Relaxed structures: LaCu2Bi2S2O4

In LaCu2Bi2S2O4, one S atom in 8 was replaced by B, Cl or I. All runs used one cell of 44 atoms, in which the atoms and the lattice relaxed.

LaCu2Bi2S2O4 (C2/m), relaxed in r2SCAN+D3(BJ):
{"group": "C2/m", "cell": {"a": 5.537, "b": 5.537, "c": 12.152, "beta": 103.16}, "sites": [["Bi", "4i", 0.1101, 0.5, 0.2202], ["Cu", "4h", 0, 0.25, 0.5], ["La", "2a", 0, 0, 0], ["O", "8j", 0.1856, 0.25, 0.8711], ["S", "4i", 0.196, 0, 0.392]]}

LaCu2Bi2S2O4 (started in C2/m), relaxed in rVV10 (doubtful: it relaxed to a cell whose proportions differ from the given one's by over 8%):
{"group": "I4/mmm", "cell": {"a": 3.989, "c": 24.043}, "sites": [["Bi", "4e", 0, 0, 0.3906], ["Cu", "4d", 0, 0.5, 0.25], ["La", "2a", 0, 0, 0], ["O", "8g", 0, 0.5, 0.0636], ["S", "4e", 0, 0, 0.1956]]}

LaCu2Bi2S2O4 (C2/m), relaxed in r2SCAN+D3(BJ)-ATM:
{"group": "C2/m", "cell": {"a": 5.544, "b": 5.544, "c": 12.189, "beta": 103.11}, "sites": [["Bi", "4i", 0.1094, 0.5, 0.2195], ["Cu", "4h", 0, 0.2499, 0.5], ["La", "2a", 0, 0, 0], ["O", "8j", 0.1858, 0.25, 0.8715], ["S", "4i", 0.1963, 0, 0.3923]]}

LaCu2Bi2S2O4 (C2/m), relaxed in HSE06+D3(BJ):
{"group": "C2/m", "cell": {"a": 5.464, "b": 5.464, "c": 12.031, "beta": 103.01}, "sites": [["Bi", "4i", 0.1099, 0.5, 0.2219], ["Cu", "4h", 0, 0.2495, 0.5], ["La", "2a", 0, 0, 0], ["O", "8j", 0.1856, 0.25, 0.8704], ["S", "4i", 0.1943, 0, 0.3872]]}

B substituting for S in LaCu2Bi2S2O4 (C2/m), 1 in 8, relaxed in r2SCAN+D3(BJ):
44
Lattice="0 -7.8307 -0.0005 7.8307 0 0.0005 -1.9571 -1.9571 11.7484" pbc="T T T"
La 3.915 -7.83 0.006
La 0 -3.915 0.006
La 3.915 -3.915 0.022
O 1.951 -7.831 1.507
O 5.88 -7.831 1.509
O 0 -5.88 1.507
O 3.916 -5.87 1.539
O 1.961 -3.915 1.539
O 5.87 -3.915 1.54
O 0 -1.95 1.509
O 3.916 -1.961 1.54
Bi 1.939 -5.891 2.607
Bi 5.891 -5.891 2.608
Bi 1.939 -1.94 2.608
Bi 5.891 -1.939 2.609
S 0.001 -7.83 4.521
S 3.916 -7.83 4.551
S 0.001 -3.915 4.551
B 3.916 -3.915 5.218
Cu 1.92 -7.831 5.849
Cu -0.001 -5.91 5.849
Cu 3.916 -5.785 5.822
Cu 2.046 -3.915 5.822
Cu 5.785 -3.915 5.824
Cu 3.916 -2.045 5.824
Cu 5.911 -7.831 5.852
Cu -0.001 -1.919 5.852
S 1.986 -5.844 7.113
S 5.844 -5.844 7.113
S 1.986 -1.987 7.113
S 5.844 -1.986 7.113
Bi 0.006 -7.825 9.147
Bi 3.911 -7.825 9.138
Bi 0.006 -3.92 9.138
Bi 3.911 -3.92 9.154
O 1.95 -7.829 10.218
O 5.882 -7.826 10.203
O 0.002 -5.88 10.218
O 3.915 -5.881 10.239
O 1.95 -3.915 10.239
O 5.883 -3.919 10.224
O 0.005 -1.949 10.203
O 3.912 -1.948 10.224
La 5.874 -1.957 11.723

B substituting for S in LaCu2Bi2S2O4 (C2/m), 1 in 8, relaxed in rVV10 (doubtful: it relaxed to a cell whose proportions differ from the given one's by over 8%):
44
Lattice="0 -7.9771 -0.0011 7.9771 0 0.0011 -1.9927 -1.9927 11.9294" pbc="T T T"
La 3.989 -7.977 0.006
La 0 -3.988 0.006
La 3.989 -3.988 0.026
O 1.987 -7.977 1.502
O 5.991 -7.978 1.505
O 0 -5.991 1.502
O 3.989 -5.979 1.547
O 1.998 -3.988 1.547
O 5.979 -3.988 1.55
O 0 -1.986 1.505
O 3.989 -1.998 1.55
Bi 1.973 -6.004 2.629
Bi 6.004 -6.004 2.63
Bi 1.973 -1.973 2.63
Bi 6.004 -1.974 2.632
S 0 -7.977 4.592
S 3.989 -7.976 4.612
S 0.002 -3.988 4.612
B 3.989 -3.988 5.302
Cu 1.958 -7.977 5.948
Cu 0 -6.019 5.948
Cu 3.99 -5.886 5.898
Cu 2.091 -3.987 5.898
Cu 5.887 -3.988 5.9
Cu 3.989 -2.09 5.9
Cu 6.02 -7.977 5.956
Cu 0 -1.958 5.956
S 2.028 -5.949 7.234
S 5.95 -5.949 7.234
S 2.028 -2.027 7.234
S 5.949 -2.028 7.234
Bi 0.009 -7.968 9.303
Bi 3.984 -7.969 9.294
Bi 0.009 -3.993 9.294
Bi 3.984 -3.993 9.313
O 1.988 -7.974 10.399
O 5.993 -7.97 10.376
O 0.003 -5.989 10.399
O 3.989 -5.991 10.421
O 1.986 -3.988 10.421
O 5.995 -3.992 10.4
O 0.007 -1.984 10.376
O 3.985 -1.982 10.4
La 5.985 -1.992 11.899

B substituting for S in LaCu2Bi2S2O4 (C2/m), 1 in 8, relaxed in r2SCAN+D3(BJ)-ATM:
44
Lattice="0 -7.8403 -0.0006 7.8403 0 0.0006 -1.9592 -1.9592 11.7846" pbc="T T T"
La 3.92 -7.84 0.006
La 0 -3.92 0.006
La 3.92 -3.92 0.023
O 1.953 -7.84 1.507
O 5.888 -7.84 1.509
O 0 -5.888 1.507
O 3.92 -5.877 1.539
O 1.963 -3.92 1.539
O 5.877 -3.92 1.541
O 0 -1.952 1.509
O 3.92 -1.963 1.541
Bi 1.941 -5.899 2.607
Bi 5.899 -5.899 2.607
Bi 1.941 -1.941 2.607
Bi 5.899 -1.941 2.609
S 0 -7.84 4.537
S 3.92 -7.839 4.567
S 0.001 -3.92 4.567
B 3.921 -3.92 5.245
Cu 3.921 -5.792 5.843
Cu 2.048 -3.919 5.843
Cu 5.792 -3.92 5.845
Cu 3.92 -2.048 5.845
Cu 1.923 -7.841 5.865
Cu 5.918 -7.841 5.868
Cu 0 -5.917 5.865
Cu -0.001 -1.923 5.868
S 1.988 -5.852 7.131
S 5.852 -5.853 7.131
S 1.988 -1.988 7.131
S 5.852 -1.988 7.131
Bi 0.007 -7.834 9.183
Bi 3.916 -7.834 9.174
Bi 0.006 -3.924 9.174
Bi 3.916 -3.924 9.19
O 5.89 -7.835 10.239
O 0.005 -1.951 10.239
O 1.953 -7.838 10.254
O 0.002 -5.887 10.254
O 3.92 -5.888 10.274
O 1.952 -3.92 10.274
O 5.89 -3.923 10.26
O 3.917 -1.95 10.26
La 5.881 -1.959 11.759

B substituting for S in LaCu2Bi2S2O4 (C2/m), 1 in 8, relaxed in HSE06+D3(BJ):
44
Lattice="-0.0001 -7.7713 -0.0023 7.7713 0.0001 0.0023 -1.9394 -1.9394 11.5213" pbc="T T T"
La 3.885 -7.77 0.001
La 0.001 -3.887 0.001
La 3.885 -3.886 0.017
O 1.934 -7.772 1.49
O 5.836 -7.772 1.493
O 0 -5.837 1.49
O 3.885 -5.824 1.523
O 1.947 -3.886 1.523
O 5.823 -3.886 1.526
O 0 -1.935 1.493
O 3.885 -1.948 1.526
Bi 1.923 -5.848 2.581
Bi 5.846 -5.848 2.582
Bi 1.923 -1.925 2.582
Bi 5.846 -1.925 2.583
S -0.004 -7.775 4.4
S 3.882 -7.768 4.411
S 0.004 -3.889 4.411
B 3.889 -3.882 5.201
Cu 1.905 -7.767 5.732
Cu 5.857 -7.767 5.737
Cu 0.004 -5.866 5.732
Cu 3.889 -5.78 5.713
Cu 1.991 -3.882 5.713
Cu 5.787 -3.88 5.715
Cu 3.891 -1.984 5.715
Cu 0.004 -1.914 5.737
S 1.984 -5.787 7.012
S 5.793 -5.786 7.01
S 1.986 -1.978 7.01
S 5.794 -1.977 7.012
Bi 0.009 -7.762 8.932
Bi 3.885 -7.762 8.929
Bi 0.009 -3.887 8.929
Bi 3.885 -3.887 8.952
O 1.936 -7.767 9.998
O 5.843 -7.763 9.984
O 0.004 -5.836 9.998
O 3.889 -5.836 10.027
O 1.935 -3.882 10.027
O 5.843 -3.886 10.014
O 0.008 -1.928 9.984
O 3.885 -1.928 10.014
La 5.833 -1.938 11.492

Cl substituting for S in LaCu2Bi2S2O4 (C2/m), 1 in 8, relaxed in r2SCAN+D3(BJ):
44
Lattice="0 -7.8604 0 7.8604 0 0 -1.9651 -1.9651 11.8464" pbc="T T T"
La 0 -7.86 0.004
O 1.966 -7.861 1.518
O 5.894 -7.86 1.518
O 0 -5.894 1.518
O 3.931 -5.891 1.51
O 1.969 -3.93 1.51
O 5.891 -3.931 1.51
O 0.001 -1.966 1.518
O 3.93 -1.969 1.51
Bi 1.972 -5.889 2.588
Bi 5.889 -5.889 2.589
Bi 1.972 -1.972 2.589
Bi 5.889 -1.972 2.588
S 3.93 -7.861 4.535
S -0.001 -3.93 4.535
Cl 3.932 -3.928 4.543
S 0 -7.86 4.593
Cu 1.939 -7.861 5.818
Cu 5.921 -7.861 5.817
Cu 0 -5.921 5.818
Cu 0 -1.94 5.817
Cu 3.93 -6.252 6.172
Cu 1.608 -3.93 6.172
Cu 6.25 -3.93 6.171
Cu 3.93 -1.61 6.171
S 1.958 -5.902 7.196
S 5.902 -5.902 7.197
S 1.958 -1.959 7.197
S 5.902 -1.958 7.198
Bi -0.002 -7.862 9.237
Bi 3.932 -3.928 9.239
Bi 3.933 -7.862 9.256
Bi -0.002 -3.928 9.256
O 1.96 -7.862 10.315
O 5.9 -7.861 10.32
O -0.002 -5.9 10.315
O 3.932 -5.893 10.317
O 1.968 -3.928 10.317
O 5.893 -3.929 10.322
O -0.001 -1.96 10.32
O 3.931 -1.967 10.322
La -1.965 -5.895 11.842
La 1.965 -5.895 11.831
La 1.965 -1.965 11.842

Cl substituting for S in LaCu2Bi2S2O4 (C2/m), 1 in 8, relaxed in rVV10 (doubtful: it relaxed to a cell whose proportions differ from the given one's by over 8%):
44
Lattice="0 -8.0077 -0.0002 8.0077 0 0.0002 -2.0016 -2.0016 12.0456" pbc="T T T"
La 0.001 -8.007 0.023
La 0.001 -4.004 0.001
La 4.004 0.001 0.001
O 2.006 -8.008 1.531
O 6.002 -8.007 1.531
O 0 -6.001 1.531
O 4.004 -6.001 1.505
O 2.007 -4.003 1.505
O 6.001 -4.004 1.506
O 0.001 -2.006 1.531
O 4.003 -2.007 1.506
Bi 2.017 -5.99 2.615
Bi 5.991 -5.99 2.617
Bi 2.017 -2.017 2.617
Bi 5.991 -2.017 2.615
Cl 4.004 -4.004 4.533
S 4.004 -8.007 4.596
S 0.001 -4.004 4.596
S 0 -8.008 4.651
Cu 1.971 -8.007 5.888
Cu 6.035 -8.007 5.885
Cu 0.001 -6.036 5.888
Cu 0 -1.972 5.885
Cu 4.003 -6.4 6.314
Cu 1.608 -4.005 6.314
Cu 6.4 -4.005 6.312
Cu 4.003 -1.607 6.312
S 1.997 -6.011 7.321
S 6.01 -6.01 7.321
S 1.997 -1.998 7.321
S 6.009 -1.998 7.321
Bi -0.004 -8.012 9.415
Bi 4.01 -8.012 9.438
Bi -0.004 -3.998 9.438
Bi 4.01 -3.998 9.42
O 1.996 -8.01 10.507
O 6.013 -8.01 10.522
O -0.002 -6.012 10.507
O 4.007 -6.002 10.51
O 2.005 -4 10.51
O 6.003 -4.001 10.525
O -0.002 -1.994 10.522
O 4.007 -2.004 10.525
La 2.002 -6.006 12.025

Cl substituting for S in LaCu2Bi2S2O4 (C2/m), 1 in 8, relaxed in r2SCAN+D3(BJ)-ATM:
44
Lattice="0 -7.8695 0 7.8695 0 0 -1.9674 -1.9674 11.8886" pbc="T T T"
La 0 -7.869 0.004
O 1.969 -7.87 1.519
O 5.901 -7.869 1.519
O 0 -5.901 1.519
O 3.935 -5.898 1.51
O 1.971 -3.934 1.51
O 5.898 -3.935 1.51
O 0.001 -1.968 1.519
O 3.934 -1.971 1.51
Bi 1.974 -5.895 2.589
Bi 5.896 -5.895 2.59
Bi 1.974 -1.974 2.59
Bi 5.896 -1.974 2.589
S 0 -7.87 4.611
S 3.935 -7.87 4.556
S 0 -3.935 4.556
Cl 3.936 -3.933 4.552
Cu 1.941 -7.87 5.838
Cu 5.928 -7.87 5.837
Cu 0 -5.928 5.838
Cu 0 -1.942 5.837
Cu 3.934 -6.261 6.197
Cu 1.609 -3.935 6.197
Cu 6.259 -3.935 6.196
Cu 3.935 -1.611 6.196
S 1.96 -5.91 7.218
S 5.909 -5.91 7.218
S 1.96 -1.96 7.218
S 5.909 -1.96 7.218
Bi -0.002 -7.872 9.279
Bi 3.937 -7.872 9.298
Bi -0.002 -3.932 9.298
Bi 3.937 -3.933 9.282
O 1.963 -7.871 10.357
O 5.907 -7.87 10.362
O -0.002 -5.907 10.357
O 3.936 -5.9 10.358
O 1.97 -3.933 10.358
O 5.9 -3.934 10.363
O -0.001 -1.963 10.362
O 3.936 -1.97 10.363
La -1.967 -5.902 11.885
La 1.967 -5.902 11.874
La 1.967 -1.967 11.885

Cl substituting for S in LaCu2Bi2S2O4 (C2/m), 1 in 8, relaxed in HSE06+D3(BJ):
44
Lattice="-0.0001 -7.7756 0.0002 7.7756 0.0001 -0.0002 -1.9442 -1.9442 11.6666" pbc="T T T"
O 1.944 -7.776 1.506
O 5.831 -7.775 1.505
O 0 -5.831 1.506
O 3.888 -5.828 1.505
O 1.948 -3.888 1.505
O 5.827 -3.888 1.504
O 0 -1.944 1.505
O 3.887 -1.948 1.504
Bi 1.946 -5.83 2.573
Bi 5.829 -5.83 2.573
Bi 1.946 -1.946 2.573
Bi 5.83 -1.946 2.572
S 3.888 -7.776 4.446
S 0 -3.888 4.446
S 0 -7.776 4.476
Cl 3.888 -3.887 4.489
Cu 1.915 -7.776 5.751
Cu 5.86 -7.775 5.751
Cu -0.001 -5.86 5.751
Cu 0 -1.916 5.751
Cu 3.888 -6.13 6.03
Cu 1.646 -3.888 6.03
Cu 6.128 -3.888 6.028
Cu 3.888 -1.648 6.028
S 1.939 -5.836 7.142
S 5.837 -5.836 7.143
S 1.939 -1.939 7.143
S 5.837 -1.939 7.143
Bi -0.001 -7.777 9.065
Bi 3.889 -7.777 9.085
Bi -0.001 -3.887 9.085
Bi 3.889 -3.887 9.072
O 1.937 -7.777 10.145
O 5.838 -7.776 10.146
O -0.002 -5.839 10.145
O -0.001 -1.937 10.146
O 3.889 -5.833 10.151
O 1.943 -3.887 10.151
O 5.832 -3.888 10.152
O 3.888 -1.943 10.152
La 1.943 -5.833 11.65
La 5.832 -5.833 11.657
La -1.943 -1.943 11.659
La 1.943 -1.943 11.657

I substituting for S in LaCu2Bi2S2O4 (C2/m), 1 in 8, relaxed in r2SCAN+D3(BJ):
44
Lattice="0 -7.8726 0.0002 7.8726 0 -0.0002 -1.9685 -1.9685 12.0028" pbc="T T T"
O 1.967 -7.873 1.481
O 5.905 -7.872 1.48
O 0 -5.906 1.481
O 3.936 -5.907 1.497
O 1.965 -3.936 1.497
O 5.907 -3.937 1.495
O 0.001 -1.967 1.48
O 3.936 -1.966 1.495
Bi 1.962 -5.911 2.556
Bi 5.911 -5.911 2.557
Bi 1.962 -1.962 2.557
Bi 5.911 -1.962 2.555
S 0 -7.873 4.647
S 3.937 -7.873 4.642
S 0 -3.936 4.642
I 3.936 -3.936 4.664
Cu 1.935 -7.873 5.896
Cu 5.938 -7.873 5.896
Cu 0 -5.938 5.896
Cu 0 -1.934 5.896
Cu 3.937 -6.317 6.353
Cu 1.556 -3.936 6.353
Cu 6.317 -3.936 6.353
Cu 3.937 -1.556 6.353
S 1.926 -5.947 7.337
S 5.948 -5.947 7.337
S 1.926 -1.925 7.337
S 5.948 -1.925 7.336
Bi 0.001 -7.872 9.364
Bi 3.934 -7.871 9.391
Bi 0.001 -3.939 9.391
Bi 3.934 -3.939 9.37
O 5.897 -3.938 10.444
O 3.935 -1.976 10.444
O 1.966 -7.871 10.461
O 5.905 -7.872 10.452
O 0.001 -5.906 10.461
O 3.934 -5.898 10.453
O 1.975 -3.938 10.453
O 0.001 -1.967 10.452
La 1.967 -5.906 11.973
La 5.905 -5.906 11.966
La 1.967 -1.968 11.966
La 5.905 -1.968 11.959

I substituting for S in LaCu2Bi2S2O4 (C2/m), 1 in 8, relaxed in rVV10 (doubtful: it relaxed to a cell whose proportions differ from the given one's by over 8%):
44
Lattice="0.0001 -8.0199 0 8.0199 -0.0001 0 -2.005 -2.005 12.2055" pbc="T T T"
O 2.006 -8.02 1.49
O 6.014 -8.019 1.489
O 0 -6.014 1.49
O 4.01 -6.017 1.494
O 2.003 -4.01 1.494
O 6.017 -4.011 1.492
O 0.001 -2.006 1.489
O 4.009 -2.003 1.492
Bi 2.004 -6.016 2.582
Bi 6.016 -6.016 2.582
Bi 2.004 -2.004 2.582
Bi 6.016 -2.004 2.579
S 0 -8.02 4.707
S 4.01 -8.02 4.705
S 0 -4.01 4.705
I 4.01 -4.01 4.711
Cu 1.972 -8.02 5.963
Cu 6.048 -8.02 5.961
Cu 0 -6.048 5.963
Cu 0 -1.972 5.961
Cu 4.01 -6.46 6.498
Cu 1.56 -4.01 6.498
Cu 6.461 -4.01 6.5
Cu 4.01 -1.559 6.5
S 1.963 -6.057 7.462
S 6.057 -6.057 7.463
S 1.963 -1.963 7.463
S 6.057 -1.963 7.463
Bi 0 -8.02 9.543
Bi 4.01 -8.02 9.575
Bi 0 -4.01 9.575
Bi 4.01 -4.01 9.553
O 6.007 -4.01 10.648
O 4.01 -2.013 10.648
O 2.002 -8.019 10.657
O 6.018 -8.02 10.654
O 0.001 -6.018 10.657
O 4.009 -6.008 10.65
O 2.012 -4.011 10.65
O 0 -2.002 10.654
La 2.004 -6.016 12.171
La 6.016 -6.016 12.172
La 2.004 -2.004 12.172
La 6.016 -2.004 12.174

I substituting for S in LaCu2Bi2S2O4 (C2/m), 1 in 8, relaxed in r2SCAN+D3(BJ)-ATM:
44
Lattice="0 -7.882 0.0003 7.882 0 -0.0003 -1.9708 -1.9708 12.0461" pbc="T T T"
O 1.97 -7.882 1.481
O 5.912 -7.882 1.48
O 0 -5.912 1.481
O 3.941 -5.915 1.496
O 1.967 -3.941 1.496
O 5.914 -3.942 1.495
O 0 -1.97 1.48
O 3.94 -1.968 1.495
Bi 1.964 -5.918 2.556
Bi 5.918 -5.918 2.556
Bi 1.964 -1.965 2.556
Bi 5.917 -1.965 2.554
S 0 -7.882 4.669
S 3.941 -7.882 4.666
S 0 -3.941 4.666
I 3.941 -3.941 4.675
Cu 1.937 -7.882 5.919
Cu 5.946 -7.882 5.919
Cu 0 -5.945 5.919
Cu 0 -1.936 5.919
Cu 3.941 -6.324 6.378
Cu 1.558 -3.941 6.378
Cu 6.325 -3.941 6.379
Cu 3.941 -1.557 6.379
S 1.929 -5.953 7.36
S 5.954 -5.953 7.36
S 1.929 -1.928 7.36
S 5.954 -1.928 7.359
Bi 0.001 -7.881 9.407
Bi 3.939 -7.881 9.433
Bi 0.001 -3.943 9.433
Bi 3.939 -3.943 9.413
O 1.969 -7.881 10.503
O 5.912 -7.881 10.494
O 0.001 -5.913 10.503
O 3.939 -5.905 10.495
O 1.977 -3.943 10.495
O 5.904 -3.943 10.486
O 0.001 -1.97 10.494
O 3.939 -1.978 10.486
La 1.969 -5.913 12.016
La 5.912 -5.913 12.009
La 1.969 -1.97 12.009
La 5.912 -1.97 12.002

I substituting for S in LaCu2Bi2S2O4 (C2/m), 1 in 8, relaxed in HSE06+D3(BJ):
44
Lattice="0.0006 -7.7883 0.0004 7.7883 -0.0006 -0.0004 -1.9475 -1.9475 11.7973" pbc="T T T"
O 1.945 -7.789 1.473
O 5.844 -7.788 1.472
O 0 -5.843 1.473
O 3.895 -5.844 1.495
O 1.945 -3.894 1.495
O 5.844 -3.895 1.494
O 0.001 -1.945 1.472
O 3.894 -1.945 1.494
Bi 1.937 -5.852 2.547
Bi 5.852 -5.852 2.547
Bi 1.937 -1.937 2.547
Bi 5.852 -1.937 2.545
S 0 -7.789 4.512
S 3.894 -7.789 4.523
S 0 -3.895 4.523
I 3.894 -3.894 4.583
Cu 1.909 -7.788 5.806
Cu 5.879 -7.79 5.805
Cu 0.001 -5.88 5.806
Cu -0.001 -1.909 5.805
Cu 3.893 -6.208 6.196
Cu 1.581 -3.896 6.196
Cu 6.208 -3.893 6.198
Cu 3.896 -1.581 6.198
S 1.903 -5.886 7.261
S 5.884 -5.884 7.259
S 1.905 -1.904 7.259
S 5.886 -1.903 7.26
Bi 0.002 -7.787 9.172
Bi 3.891 -7.787 9.2
Bi 0.002 -3.898 9.2
Bi 3.891 -3.898 9.179
O 1.944 -7.787 10.271
O 5.844 -7.787 10.259
O 0.002 -5.845 10.271
O 3.892 -5.837 10.263
O 1.951 -3.897 10.263
O 5.836 -3.897 10.251
O 3.892 -1.953 10.251
O 0.001 -1.945 10.259
La 5.842 -1.947 11.748
La 1.946 -5.843 11.772
La 5.842 -5.843 11.762
La 1.946 -1.947 11.762
